Relaxed structures: Ba2ZrGeO6

One point defect at a time was put into Ba2ZrGeO6: Ge vacancy; Zr vacancy; Cu interstitial. The perfect cell has 40 atoms. Its lattice was held, and the atoms relaxed.

A neutral Ge vacancy in Ba2ZrGeO6 (Fm-3m), 40-atom cell, spin-polarized, relaxed in r2SCAN:
{"group": "Pm-3m", "cell": {"a": 8.087}, "sites": [["Ba", "8g", 0.2545, 0.2545, 0.2545], ["Ge", "3d", 0, 0, 0.5], ["O", "6e", 0, 0, 0.2606], ["O", "6f", 0.2433, 0.5, 0.5], ["O", "12h", 0, 0.2369, 0.5], ["Zr", "1a", 0, 0, 0], ["Zr", "3c", 0, 0.5, 0.5]]}

A neutral Ge vacancy in Ba2ZrGeO6 (Fm-3m), 40-atom cell, spin-polarized, relaxed in PBEsol:
{"group": "Pm-3m", "cell": {"a": 8.053}, "sites": [["Ba", "8g", 0.2552, 0.2552, 0.2552], ["Ge", "3d", 0, 0, 0.5], ["O", "6e", 0, 0, 0.2601], ["O", "6f", 0.2451, 0.5, 0.5], ["O", "12h", 0, 0.2381, 0.5], ["Zr", "1a", 0, 0, 0], ["Zr", "3c", 0, 0.5, 0.5]]}

A neutral Ge vacancy in Ba2ZrGeO6 (Fm-3m), 40-atom cell, spin-polarized, relaxed in r2SCAN+D3(BJ)-ATM:
{"group": "Pm-3m", "cell": {"a": 8.071}, "sites": [["Ba", "8g", 0.2545, 0.2545, 0.2545], ["Ge", "3d", 0, 0, 0.5], ["O", "6e", 0, 0, 0.2607], ["O", "6f", 0.2438, 0.5, 0.5], ["O", "12h", 0, 0.237, 0.5], ["Zr", "1a", 0, 0, 0], ["Zr", "3c", 0, 0.5, 0.5]]}

A neutral Zr vacancy in Ba2ZrGeO6 (Fm-3m), 40-atom cell, spin-polarized, relaxed in r2SCAN:
{"group": "Pm-3m", "cell": {"a": 8.087}, "sites": [["Ba", "8g", 0.2406, 0.2406, 0.2406], ["Ge", "1b", 0.5, 0.5, 0.5], ["Ge", "3d", 0, 0, 0.5], ["O", "6e", 0, 0, 0.2782], ["O", "6f", 0.2611, 0.5, 0.5], ["O", "12h", 0, 0.242, 0.5], ["Zr", "3c", 0, 0.5, 0.5]]}

A neutral Zr vacancy in Ba2ZrGeO6 (Fm-3m), 40-atom cell, spin-polarized, relaxed in PBEsol:
{"group": "Pm-3m", "cell": {"a": 8.053}, "sites": [["Ba", "8g", 0.2397, 0.2397, 0.2397], ["Ge", "1b", 0.5, 0.5, 0.5], ["Ge", "3d", 0, 0, 0.5], ["O", "6e", 0, 0, 0.2759], ["O", "6f", 0.2605, 0.5, 0.5], ["O", "12h", 0, 0.2428, 0.5], ["Zr", "3c", 0, 0.5, 0.5]]}

A neutral Zr vacancy in Ba2ZrGeO6 (Fm-3m), 40-atom cell, spin-polarized, relaxed in r2SCAN+D3(BJ)-ATM:
{"group": "Pm-3m", "cell": {"a": 8.071}, "sites": [["Ba", "8g", 0.2406, 0.2406, 0.2406], ["Ge", "1b", 0.5, 0.5, 0.5], ["Ge", "3d", 0, 0, 0.5], ["O", "6e", 0, 0, 0.2776], ["O", "6f", 0.2611, 0.5, 0.5], ["O", "12h", 0, 0.2419, 0.5], ["Zr", "3c", 0, 0.5, 0.5]]}

A neutral Cu interstitial in Ba2ZrGeO6 (Fm-3m), 40-atom cell, spin-polarized, relaxed in r2SCAN:
{"group": "Cmmm", "cell": {"a": 11.437, "b": 11.437, "c": 8.087}, "sites": [["Ba", "4k", 0, 0, 0.2482], ["Ba", "4l", 0, 0.5, 0.2979], ["Ba", "8m", 0.25, 0.25, 0.2504], ["Cu", "2b", 0, 0.5, 0], ["Ge", "4g", 0.2451, 0, 0], ["Ge", "4j", 0, 0.2466, 0.5], ["O", "8n", 0, 0.2511, 0.261], ["O", "8o", 0.2478, 0, 0.2397], ["O", "8p", 0.1288, 0.1199, 0], ["O", "8p", 0.1348, 0.3804, 0], ["O", "8q", 0.1175, 0.1303, 0.5], ["O", "8q", 0.1224, 0.3673, 0.5], ["Zr", "4h", 0.2429, 0, 0.5], ["Zr", "4i", 0, 0.2491, 0]]}

A neutral Cu interstitial in Ba2ZrGeO6 (Fm-3m), 40-atom cell, spin-polarized, relaxed in PBEsol:
{"group": "Cmmm", "cell": {"a": 11.389, "b": 11.389, "c": 8.053}, "sites": [["Ba", "4k", 0, 0, 0.248], ["Ba", "4l", 0, 0.5, 0.2991], ["Ba", "8m", 0.25, 0.25, 0.2505], ["Cu", "2b", 0, 0.5, 0], ["Ge", "4g", 0.2446, 0, 0], ["Ge", "4j", 0, 0.2469, 0.5], ["O", "8n", 0, 0.2516, 0.2603], ["O", "8o", 0.2473, 0, 0.2405], ["O", "8p", 0.1281, 0.1206, 0], ["O", "8p", 0.135, 0.3797, 0], ["O", "8q", 0.1178, 0.1301, 0.5], ["O", "8q", 0.1231, 0.3682, 0.5], ["Zr", "4h", 0.2428, 0, 0.5], ["Zr", "4i", 0, 0.2499, 0]]}

A neutral Cu interstitial in Ba2ZrGeO6 (Fm-3m), 40-atom cell, spin-polarized, relaxed in r2SCAN+D3(BJ)-ATM:
{"group": "Cmmm", "cell": {"a": 11.414, "b": 11.414, "c": 8.071}, "sites": [["Ba", "4k", 0, 0, 0.2481], ["Ba", "4l", 0, 0.5, 0.2978], ["Ba", "8m", 0.25, 0.25, 0.2504], ["Cu", "2b", 0, 0.5, 0], ["Ge", "4g", 0.2451, 0, 0], ["Ge", "4j", 0, 0.2467, 0.5], ["O", "8n", 0, 0.2511, 0.2611], ["O", "8o", 0.2479, 0, 0.2396], ["O", "8p", 0.1289, 0.1199, 0], ["O", "8p", 0.1349, 0.3803, 0], ["O", "8q", 0.1175, 0.1303, 0.5], ["O", "8q", 0.1225, 0.3673, 0.5], ["Zr", "4h", 0.2429, 0, 0.5], ["Zr", "4i", 0, 0.2492, 0]]}
